TaIrRhAl (R3m)

This crystal was modelled from TaIrCoAl (F-43m) by replacing Co by Rh.

Method
PBEsol: plane-wave DFT, gave the structure
HSE06: hybrid DFT, relaxed for itself
MACE-MPA-0: machine-learned potential, relaxed for itself
r2SCAN: meta-GGA DFT, relaxed for itself

Computing times, on virtual CPUs of a shared Intel Xeon server
Method | k-points | One run
PBEsol | 9×9×9 | 2.3 min on 1 CPU
r2SCAN | 9×9×9 | 2.5 min on 1 CPU
HSE06 | 9×9×9 | 2 min on 12 CPUs
HISS | 9×9×9 | 2.6 min on 12 CPUs
MACE-MPA-0 | n/a | 1 s on 1 CPU
PBEsol+DMFT (w2dynamics) | 14×14×14 | not given
One run is the wall time to compute the 8-atom cell from scratch, at fixed geometry with those k-points, plus any analysis of its bands, orbitals and charges, which differs between methods. DMFT's k-points and times are for primitive cells, which can have fewer atoms, and one run covers its bands and all the iterations of its loop.

To within 0.02 Å, the relaxed crystal has the higher symmetry F-43m. A machine-learned potential finds that this structure, once disturbed, distorts and gains at least 40 meV per atom. In a test of crystals so near a higher symmetry, about one in twenty had stopped over 1 meV per atom short of its minimum. HSE06 tends to make a metal's bands too wide and its moments too large, so a GGA is often nearer to measurement. The density of states is a broadened average over interpolated bands, and can be 20% or more from the value at the Fermi level itself.

Structure
data_TaIrRhAl
_symmetry_space_group_name_H-M 'R3m'
_symmetry_Int_Tables_number 160
_cell_length_a 4.38
_cell_length_b 4.38
_cell_length_c 10.737
_cell_angle_alpha 90
_cell_angle_beta 90
_cell_angle_gamma 120
loop_
_atom_site_label
_atom_site_fract_x
_atom_site_fract_y
_atom_site_fract_z
Al1 0 0 0.5
Rh1 0 0 0.2497
Ta1 0 0 0
Ir1 0 0 0.7503

Properties
Property | PBEsol | HSE06 | MACE-MPA-0 | r2SCAN
Formation energy (eV/atom) | −0.653 | −0.846 | −0.690 | −0.737
Volume per atom (Å³) | 14.87 | 14.93 | 14.98 | 15.03
Density of states within 0.4 eV of E_F (states/eV per atom) | 0.89 | 0.64 | n/a | 0.84

It has no band gap in PBEsol, and the states at the Fermi level are mainly Rh d, Ta d and Ir d. It has none in HSE06 or HISS either. Dynamical mean-field theory (PBEsol+DMFT in w2dynamics; U = 4.5 eV and J = 0.67 eV on Rh d) describes the paramagnet at 600 K. Such results depend on U and J. The paramagnet is a Fermi liquid. It has a mass enhancement of 1.1 and no large unscreened d moment.

Stability
At 0 K, PBEsol finds it unstable, with imaginary vibration at the zone centre (down to 86i cm⁻¹).